Orthorhombic Rb2AuCuO4 from first principles

This crystal was derived from Cs2AuCuO4 (Amm2; itself made from CsCuO2 by substitution) by replacing Cs by Rb.

The geometry is from PBEsol (ABINIT, 46 Ha cutoff) under symmetry constraints. Single-point runs followed with PBEsol+U (Quantum ESPRESSO; U = 6 eV on Cu 3d with ortho-atomic projectors). Values from local-orbital LDA+U (SIESTA; U = 4.5 eV on Cu 3d) and the machine-learned potential SevenNet-0 follow a separate relaxation.

Computing times, on virtual CPUs of a shared server
Method | k-points | One run
PBEsol (ABINIT) | 5×6×6 | 8.7 min on 16 CPUs
PBEsol+U (Quantum ESPRESSO) | 5×6×6 | not given
LDA+U (SIESTA) | 5×6×6 | not given
SevenNet-0 | n/a | under 1 s on 1 CPU
One run is the wall time to compute the 8-atom cell from scratch, at fixed geometry with those k-points, plus any analysis of its bands, orbitals and charges, which differs between methods.

data_Rb2AuCuO4
_symmetry_space_group_name_H-M 'Amm2'
_symmetry_Int_Tables_number 38
_cell_length_a 5.75
_cell_length_b 4.818
_cell_length_c 11.847
_cell_angle_alpha 90
_cell_angle_beta 90
_cell_angle_gamma 90
loop_
_atom_site_label
_atom_site_fract_x
_atom_site_fract_y
_atom_site_fract_z
O1 0.265 0 0.1054
O2 0.2737 0 0.8933
Cu1 0.5 0 0.0016
Rb1 0.5 0 0.3078
Rb2 0 0 0.6964
Au1 0 0 0.9969

Cu has 4 O at 1.83 Å.

Band gap (eV): PBEsol+U gives 0.84, LDA+U gives 0.63
Formation energy (eV/atom): PBEsol gives −0.922, SevenNet-0 gives −0.914
Volume per atom (Å³): PBEsol gives 20.51, LDA+U gives 19.10, SevenNet-0 gives 21.44
Bulk modulus (GPa): SevenNet-0 gives 30
Harmonic-mean electron mass (m_e): PBEsol+U gives 1.534
Highest TO phonon at Γ (cm⁻¹): LDA+U gives 649, SevenNet-0 gives 587

mBJ in the program VASP has no result, as it failed a test of convergence.

At 0 K, LDA+U finds no imaginary vibration at the zone centre.